NaBeBi (P63/mmc)

This crystal was derived from NaBeSb (P63/mmc) by replacing Sb by Bi.

We optimised the atoms and lattice with plane-wave r2SCAN in VASP, keeping the symmetry. For comparison we relaxed it with the hybrid HSE06 (VASP) and PBEsol (VASP).

Computing times, on virtual CPUs of a shared Intel Xeon server
Method | k-points | One run
r2SCAN (VASP) | 7×7×3 | not given
PBEsol (VASP) | 7×7×3 | not given
MS2 (GPAW) | 7×7×3 | 76 s on 2 CPUs
DD-r2SCANH (VASP) | 4×4×2 | not given
HSE06 (VASP) | 4×4×2 | not given
One run is the wall time to compute the 6-atom cell from scratch, at fixed geometry with those k-points, plus any analysis of its bands, orbitals and charges, which differs between methods. One run of DD-r2SCANH (VASP) leaves out the run for its permittivity. Semilocal runs correct the energies, forces and stresses of HSE06 (VASP) for a coarse k-mesh, and a single run's time leaves them out.

Spin-orbit coupling is left out of the properties listed below, though the crystal holds Bi. For the thermal conductivity, force constants were fitted to randomly displaced supercells, with k-meshes of their own, for the phonons' Boltzmann equation with three-phonon, four-phonon and isotope scattering. The crystal is perfect, ordered and at its 0 K volume, and conduction and scattering by electrons are left out. With r2SCAN or PBEsol, half of about 90 measured crystals came within a fifth and nine in ten within a factor of 2, not counting the softest and most anharmonic, for which no value is given. Where no program gave Born charges under r2SCAN, PBEsol's were used, which in eleven tests changed a value by up to 4%. A learned potential lacks long-range dipole forces, and is typically 10 to 25% from DFT. The HSE06 k-mesh is coarse, which can put its gap about 0.05 eV off.

Property | r2SCAN | HSE06 | PBEsol
Band gap (eV) | 1.09 | 1.29 | 0.74
Formation energy (eV/atom) | −0.109 | −0.080 | 0.004
Volume per atom (Å³) | 24.64 | 24.70 | 24.24
Mean lattice thermal conductivity at 300 K (W/(m K)) | 5.5 | n/a | n/a

In r2SCAN the gap is indirect; the valence edge is mainly Bi p.

At 0 K, PBEsol finds no imaginary vibration at the zone centre.

data_NaBeBi
_symmetry_space_group_name_H-M 'P63/mmc'
_symmetry_Int_Tables_number 194
_cell_length_a 4.264
_cell_length_b 4.264
_cell_length_c 9.388
_cell_angle_alpha 90
_cell_angle_beta 90
_cell_angle_gamma 120
loop_
_atom_site_label
_atom_site_fract_x
_atom_site_fract_y
_atom_site_fract_z
Be1 0.3333 0.6667 0.25
Na1 0 0 0
Bi1 0.6667 0.3333 0.25